Relaxed structures: AuGaSe2

Films of AuGaSe2 with (101) faces were cut to different thicknesses. Each has the bulk's composition, and bare surfaces. Indices refer to the conventional cell of the ordered crystal (I-42m). The in-plane lattice was held at the bulk's, and all atoms relaxed.

AuGaSe2 (I-42m), relaxed in HSE06:
{"group": "I-42m", "cell": {"a": 5.653, "c": 13.652}, "sites": [["Au", "4e", 0, 0, 0.107], ["Ga", "4d", 0, 0.5, 0.25], ["Se", "8i", 0.2057, 0.2057, 0.3567]]}

AuGaSe2 (I-42m), relaxed in PBEsol:
{"group": "I-42m", "cell": {"a": 5.586, "c": 13.229}, "sites": [["Au", "4e", 0, 0, 0.106], ["Ga", "4d", 0, 0.5, 0.25], ["Se", "8i", 0.2014, 0.2014, 0.3614]]}

The (101) surface of AuGaSe2 (I-42m), 5.1 Å film, relaxed in HSE06:
8
Lattice="7.9154 0.0464 0 -2.0496 5.2685 0 0 0 17.4996" pbc="T T F"
Se 1.638 4.647 6.568
Se 7.144 1.38 7.878
Ga 3.434 4.865 7.969
Au 3.379 1.241 8.113
Au 0.842 0.254 9.386
Ga 6.268 2.934 9.53
Se 3.838 3.127 9.622
Se -0.176 3.941 10.931

The (101) surface of AuGaSe2 (I-42m), 5.1 Å film, relaxed in PBEsol:
8
Lattice="7.7041 0.0002 0 -2.0253 5.206 0 0 0 17.4996" pbc="T T F"
Se 1.491 4.529 6.568
Se 6.994 1.342 7.856
Ga 3.287 4.782 7.981
Au 3.24 1.181 8.12
Au 0.865 0.257 9.38
Ga 6.101 2.88 9.519
Se 3.668 3.045 9.643
Se -0.109 3.907 10.931

The (101) surface of AuGaSe2 (I-42m), 5.1 Å film, relaxed in r2SCAN:
8
Lattice="7.8033 0.0062 0 -2.0473 5.2626 0 0 0 17.4996" pbc="T T F"
Se 1.538 4.586 6.576
Se 7.049 1.349 7.871
Ga 3.324 4.843 7.988
Au 3.303 1.2 8.123
Au 0.858 0.249 9.377
Ga 6.185 2.926 9.511
Se 3.753 3.096 9.628
Se -0.129 3.938 10.923

The (101) surface of AuGaSe2 (I-42m), 10.3 Å film, relaxed in HSE06:
16
Lattice="7.9154 0.0464 0 -2.0496 5.2685 0 0 0 22.646" pbc="T T F"
Se 1.701 4.565 6.541
Se 6.968 1.545 7.944
Au 3.372 1.176 8.046
Ga 3.486 4.825 7.965
Au 0.771 0.356 9.192
Se 3.702 3.044 9.613
Ga 6.043 2.411 10.08
Se -0.445 4.169 10.938
Se 5.817 0.539 11.708
Ga 0.173 0.127 12.566
Se 1.471 2.176 13.034
Au 5.449 2.175 13.454
Au 2.976 1.022 14.6
Ga 0.427 3.635 14.681
Se 5.943 4.179 14.702
Se 1.918 4.65 16.105

The (101) surface of AuGaSe2 (I-42m), 10.3 Å film, relaxed in PBEsol:
16
Lattice="7.7041 0.0002 0 -2.0253 5.206 0 0 0 22.646" pbc="T T F"
Se 1.521 4.431 6.614
Se 6.811 1.513 7.942
Ga 3.328 4.749 8.012
Au 3.226 1.108 8.121
Au 0.755 0.355 9.248
Se 3.535 2.976 9.674
Ga 5.881 2.34 10.089
Se -0.378 4.117 10.964
Se 5.598 0.448 11.682
Ga 0.16 0.114 12.557
Se 1.46 2.169 12.972
Au 5.28 2.115 13.398
Au 2.95 1.001 14.525
Ga 0.414 3.615 14.634
Se 5.712 4.083 14.704
Se 1.961 4.602 16.032

The (101) surface of AuGaSe2 (I-42m), 10.3 Å film, relaxed in r2SCAN:
16
Lattice="7.8033 0.0062 0 -2.0473 5.2626 0 0 0 22.646" pbc="T T F"
Se 1.585 4.49 6.562
Se 6.857 1.514 7.941
Ga 3.364 4.793 7.985
Au 3.283 1.116 8.075
Au 0.758 0.364 9.205
Se 3.595 3.003 9.629
Ga 5.941 2.376 10.082
Se -0.431 4.17 10.942
Se 5.703 0.497 11.704
Ga 0.172 0.131 12.564
Se 1.476 2.179 13.017
Au 5.352 2.151 13.441
Au 2.982 0.999 14.571
Ga 0.438 3.655 14.661
Se 5.836 4.146 14.705
Se 1.954 4.633 16.084

The (101) surface of AuGaSe2 (I-42m), 15.4 Å film, relaxed in HSE06:
24
Lattice="7.9154 0.0464 0 -2.0496 5.2685 0 0 0 27.7924" pbc="T T F"
Se 1.695 4.534 6.54
Se 6.951 1.54 7.922
Au 3.365 1.151 8.04
Ga 3.479 4.809 7.961
Au 0.753 0.356 9.174
Se 3.702 3.019 9.604
Ga 6.05 2.404 10.071
Se -0.443 4.188 10.921
Se 5.852 0.489 11.662
Ga 0.208 0.104 12.605
Se 1.264 2.309 13.09
Au 5.429 2.131 13.374
Au 2.9 1.148 14.419
Se 5.851 4.093 14.702
Ga 0.204 3.135 15.188
Se 1.649 4.92 16.13
Se -0.027 1.316 16.872
Ga 2.258 0.929 17.721
Se 3.574 2.969 18.189
Au -0.368 2.953 18.618
Au 5.084 1.82 19.753
Ga 2.528 4.439 19.831
Se 0.129 4.952 19.87
Se 6.079 0.174 21.253

The (101) surface of AuGaSe2 (I-42m), 15.4 Å film, relaxed in PBEsol:
24
Lattice="7.7041 0.0002 0 -2.0253 5.206 0 0 0 27.7924" pbc="T T F"
Se 1.526 4.402 6.64
Se 6.794 1.516 7.955
Ga 3.328 4.737 8.043
Au 3.224 1.083 8.142
Au 0.742 0.363 9.259
Se 3.535 2.949 9.697
Ga 5.89 2.338 10.12
Se -0.371 4.143 10.974
Se 5.645 0.398 11.669
Ga 0.208 0.099 12.626
Se 1.26 2.309 13.068
Au 5.252 2.058 13.361
Au 2.84 1.12 14.431
Se 5.613 4.002 14.724
Ga 0.178 3.084 15.166
Se 1.647 4.836 16.124
Se -0.103 1.25 16.818
Ga 2.18 0.894 17.673
Se 3.503 2.936 18.096
Au -0.395 2.918 18.534
Au 4.993 1.771 19.651
Ga 2.447 4.394 19.749
Se 0.044 4.884 19.837
Se 6.027 0.159 21.152

The (101) surface of AuGaSe2 (I-42m), 15.4 Å film, relaxed in r2SCAN:
24
Lattice="7.8033 0.0062 0 -2.0473 5.2626 0 0 0 27.7924" pbc="T T F"
Se 1.586 4.457 6.561
Se 6.844 1.51 7.922
Ga 3.363 4.777 7.985
Au 3.281 1.089 8.068
Au 0.744 0.366 9.191
Se 3.597 2.975 9.621
Ga 5.95 2.37 10.077
Se -0.426 4.192 10.928
Se 5.739 0.442 11.656
Ga 0.205 0.105 12.607
Se 1.257 2.315 13.088
Au 5.321 2.092 13.363
Au 2.873 1.14 14.429
Se 5.717 4.05 14.705
Ga 0.183 3.126 15.185
Se 1.632 4.904 16.136
Se -0.066 1.302 16.864
Ga 2.221 0.919 17.715
Se 3.547 2.955 18.171
Au -0.39 2.954 18.602
Au 5.054 1.778 19.725
Ga 2.501 4.442 19.808
Se 0.096 4.944 19.87
Se 6.074 0.144 21.231
